Relaxed structures: IrPd3Ge2Si2

In IrPd3Ge2Si2, one Ge atom in 8 (site 1 of 2) was replaced by Cu, Sn or Bi. All runs used one cell of 32 atoms, in which the atoms and the lattice relaxed.

IrPd3Ge2Si2 (Pm), relaxed in PBEsol:
{"group": "Pm", "cell": {"a": 5.582, "b": 3.503, "c": 6.157, "beta": 90.38}, "sites": [["Ge", "1a", 0.1812, 0, 0.5758], ["Ge", "1a", 0.6782, 0, 0.9253], ["Ir", "1a", 0.5045, 0, 0.3065], ["Pd", "1a", 0.0074, 0, 0.1925], ["Pd", "1b", 0.0022, 0.5, 0.8135], ["Pd", "1b", 0.4994, 0.5, 0.6898], ["Si", "1b", 0.3263, 0.5, 0.0835], ["Si", "1b", 0.8008, 0.5, 0.4131]]}

Cu substituting for Ge (site 1 of 2) in IrPd3Ge2Si2 (Pm), 1 in 8, relaxed in r2SCAN:
32
Lattice="-5.5953 0 6.2933 5.6322 0 6.3277 -5.6137 6.8426 -0.0172" pbc="T T T"
Pd -2.779 1.741 1.911
Pd -2.822 5.093 1.983
Ge 1.057 0 2.718
Ge -4.599 3.421 2.714
Si -1.112 5.126 3.647
Si -1.151 1.687 3.704
Si -6.764 5.156 3.687
Ir -2.819 0 4.287
Ir 2.845 0 4.412
Ir -2.79 3.424 4.403
Pd 0.053 0 5.048
Pd -5.572 3.432 5.058
Pd 0.042 3.41 5.075
Si 1.838 1.708 5.838
Si -3.776 5.134 5.821
Si -9.269 5.209 5.836
Si -3.655 1.634 5.853
Cu -1.884 0 6.683
Ge -1.769 3.374 6.739
Ge -7.383 3.468 6.722
Ge 3.845 0 6.755
Pd -5.545 1.7 7.467
Pd 0.04 1.718 7.513
Pd -5.574 5.124 7.496
Pd 0.068 5.143 7.484
Pd -2.761 5.101 8.222
Pd -2.804 1.75 8.293
Ge 1.02 0 8.977
Ge -4.58 3.422 9.024
Si -1.094 1.717 9.957
Ir -2.771 3.419 10.714
Pd 0.057 0 11.36

Cu substituting for Ge (site 1 of 2) in IrPd3Ge2Si2 (Pm), 1 in 8, relaxed in PBEsol:
32
Lattice="-5.5754 0 6.2604 5.6134 0 6.2957 -5.5944 6.7892 -0.0176" pbc="T T T"
Pd -2.779 1.732 1.909
Pd -2.823 5.056 1.977
Ge 1.045 0 2.704
Ge -4.589 3.391 2.693
Si -1.099 5.088 3.622
Si -1.123 1.678 3.678
Si -6.718 5.111 3.66
Ir -2.794 0 4.255
Ir 2.844 0 4.383
Ir -2.77 3.393 4.373
Pd 0.068 0 5.039
Pd -5.536 3.391 5.044
Pd 0.059 3.398 5.061
Si -3.651 1.615 5.83
Si 1.825 1.697 5.811
Si -3.77 5.092 5.794
Si -9.246 5.174 5.812
Cu -1.881 0 6.645
Ge 3.828 0 6.726
Ge -1.761 3.347 6.706
Ge -7.356 3.442 6.688
Pd -5.543 1.686 7.424
Pd -5.568 5.091 7.446
Pd 0.051 5.103 7.442
Pd 0.026 1.698 7.464
Pd -2.76 5.057 8.187
Pd -2.804 1.734 8.255
Ge 1.02 0 8.927
Ge -4.57 3.399 8.971
Si -1.08 1.702 9.9
Ir -2.751 3.396 10.651
Pd 0.07 0 11.313

Sn substituting for Ge (site 1 of 2) in IrPd3Ge2Si2 (Pm), 1 in 8, relaxed in r2SCAN:
32
Lattice="-5.6152 0 6.217 5.651 0 6.2496 -5.6331 7.0708 -0.0163" pbc="T T T"
Pd -2.789 1.776 1.903
Pd -2.83 5.199 1.979
Ge 1.078 0 2.616
Ge -4.619 3.531 2.677
Si -6.774 5.32 3.637
Si -1.141 1.751 3.653
Si -1.143 5.28 3.675
Ir -2.822 0 4.283
Ir 2.853 0 4.336
Ir -2.795 3.504 4.34
Pd 0.09 0 4.949
Pd -5.596 3.548 5.011
Pd 0.037 3.523 5.028
Si -3.817 1.764 5.686
Si 1.882 1.774 5.702
Si -3.751 5.297 5.686
Ge 3.849 0 6.7
Ge -7.423 3.542 6.662
Ge -1.79 3.529 6.678
Sn -1.765 0 6.756
Pd -5.588 1.773 7.382
Pd 0.107 1.82 7.401
Pd -5.526 5.251 7.384
Pd 0.045 5.298 7.398
Pd -2.771 5.295 8.136
Pd -2.812 1.872 8.212
Ge 1.052 0 8.854
Ge -4.602 3.539 8.91
Si -1.125 1.791 9.908
Ir -2.777 3.567 10.574
Pd 0.039 0 11.231
Si -3.799 5.307 11.919

Sn substituting for Ge (site 1 of 2) in IrPd3Ge2Si2 (Pm), 1 in 8, relaxed in PBEsol:
32
Lattice="-5.5881 0 6.1698 5.6231 0 6.2017 -5.6056 7.0434 -0.0159" pbc="T T T"
Pd -2.788 1.771 1.897
Pd -2.829 5.178 1.973
Ge 1.064 0 2.586
Ge -4.604 3.516 2.647
Si -1.117 1.741 3.625
Si -6.723 5.303 3.609
Si -1.122 5.26 3.647
Ir -2.799 0 4.241
Ir 2.851 0 4.292
Ir -2.769 3.486 4.3
Pd 0.107 0 4.929
Pd -5.555 3.535 4.983
Pd 0.051 3.508 4.999
Si -3.804 1.756 5.642
Si -3.737 5.276 5.638
Si 1.869 1.767 5.654
Ge -7.388 3.53 6.62
Ge -1.782 3.514 6.636
Sn -1.764 0 6.712
Ge 3.827 0 6.659
Pd -5.579 1.767 7.319
Pd 0.092 1.815 7.336
Pd -5.514 5.228 7.32
Pd 0.026 5.276 7.335
Pd -2.77 5.272 8.083
Pd -2.812 1.865 8.158
Ge 1.038 0 8.775
Ge -4.586 3.527 8.833
Si -1.104 1.784 9.833
Ir -2.751 3.558 10.485
Pd 0.051 0 11.157
Si -3.787 5.287 11.828

Bi substituting for Ge (site 1 of 2) in IrPd3Ge2Si2 (Pm), 1 in 8, relaxed in r2SCAN:
32
Lattice="-5.6394 0 6.231 5.6766 0 6.2648 -5.658 7.1122 -0.0169" pbc="T T T"
Pd -2.79 1.773 1.904
Pd -2.849 5.185 2.027
Ge 1.096 0 2.62
Ge -4.637 3.55 2.694
Si -1.145 1.747 3.65
Si -6.803 5.365 3.633
Si -1.168 5.3 3.718
Ir -2.858 0 4.271
Ir 2.871 0 4.349
Ir -2.808 3.488 4.362
Pd 0.114 0 4.932
Pd 0.027 3.54 5.035
Pd -5.631 3.573 5.018
Si -3.894 1.778 5.655
Si 1.913 1.796 5.702
Si -3.745 5.316 5.685
Ge 3.873 0 6.717
Ge -7.456 3.553 6.689
Ge -1.798 3.56 6.706
Bi -1.763 0 6.801
Pd -5.597 1.781 7.401
Pd 0.147 1.879 7.406
Pd -5.511 5.233 7.389
Pd 0.061 5.331 7.418
Pd -2.772 5.339 8.152
Pd -2.831 1.927 8.275
Ge 1.052 0 8.853
Ge -4.618 3.563 8.941
Si -1.149 1.812 9.966
Ir -2.79 3.624 10.61
Pd 0.032 0 11.251
Si -3.875 5.334 11.903

Bi substituting for Ge (site 1 of 2) in IrPd3Ge2Si2 (Pm), 1 in 8, relaxed in PBEsol:
32
Lattice="-5.6102 0 6.1802 5.6462 0 6.2128 -5.6282 7.0849 -0.0163" pbc="T T T"
Pd -2.79 1.77 1.897
Pd -2.849 5.166 2.017
Ge 1.079 0 2.589
Ge -4.621 3.532 2.663
Si -1.119 1.735 3.619
Si -6.747 5.349 3.603
Si -1.141 5.28 3.684
Ir -2.832 0 4.226
Ir 2.87 0 4.299
Ir -2.78 3.471 4.318
Pd 0.134 0 4.917
Pd 0.042 3.521 5.004
Pd -5.587 3.564 4.987
Si -3.877 1.772 5.61
Si 1.9 1.788 5.649
Si -3.728 5.296 5.633
Ge -7.419 3.542 6.643
Ge 3.849 0 6.672
Ge -1.79 3.543 6.659
Bi -1.767 0 6.752
Pd -5.588 1.777 7.334
Pd 0.128 1.869 7.337
Pd -5.5 5.216 7.321
Pd 0.04 5.308 7.351
Pd -2.772 5.315 8.093
Pd -2.831 1.919 8.214
Ge 1.035 0 8.769
Ge -4.603 3.553 8.859
Si -1.123 1.805 9.881
Ir -2.762 3.614 10.514
Pd 0.045 0 11.171
Si -3.859 5.313 11.806
